Orthorhombic InGa2AlSb4 from first principles

The starting structure is that of GaSb (F-43m), with 1/4 of the Ga replaced by In and 1/4 of the Ga replaced by Al in one ordered arrangement.

We optimised the atoms and lattice with plane-wave PBEsol in VASP, keeping the symmetry. We then ran r2SCAN (VASP) on the result. For comparison we relaxed it with the machine-learned potential PET-OMat-S.

Computing times, on virtual CPUs of a shared server
Method | k-points | One run
PBEsol (VASP) | 9×5×5 | 3.3 min on 2 CPUs
r2SCAN (VASP) | 9×5×5 | 6.3 min on 4 CPUs
PET-OMat-S | n/a | under 1 s on 1 CPU
One run is the wall time to compute the 8-atom cell from scratch, at fixed geometry with those k-points, plus any analysis of its bands, orbitals and charges, which differs between methods.

data_InGa2AlSb4
_symmetry_space_group_name_H-M 'Amm2'
_symmetry_Int_Tables_number 38
_cell_length_a 4.402
_cell_length_b 8.805
_cell_length_c 12.486
_cell_angle_alpha 90
_cell_angle_beta 90
_cell_angle_gamma 90
loop_
_atom_site_label
_atom_site_fract_x
_atom_site_fract_y
_atom_site_fract_z
Al1 0 0 0.5005
Ga1 0.5 0.2505 0.2501
In1 0 0 0.9991
Sb1 0.5 0 0.1336
Sb2 0 0.2421 0.3703
Sb3 0.5 0 0.6259

Al has 4 Sb at 2.68 to 2.70 Å; In has 4 Sb at 2.77 to 2.78 Å; Ga has 4 Sb at 2.64 to 2.69 Å.

At 0 K, PET-OMat-S finds no imaginary vibration in a supercell of 16 atoms.

Property | Method and value
Band gap (eV) | PBEsol gives 0.03, r2SCAN gives 0.45
Formation energy (eV/atom) | PBEsol gives −0.093, PET-OMat-S gives −0.120
Volume per atom (Å³) | PBEsol gives 30.25, PET-OMat-S gives 31.67
Bulk modulus (GPa) | PET-OMat-S gives 43

The PBEsol gap is so narrow that the bands may be crossed or inverted.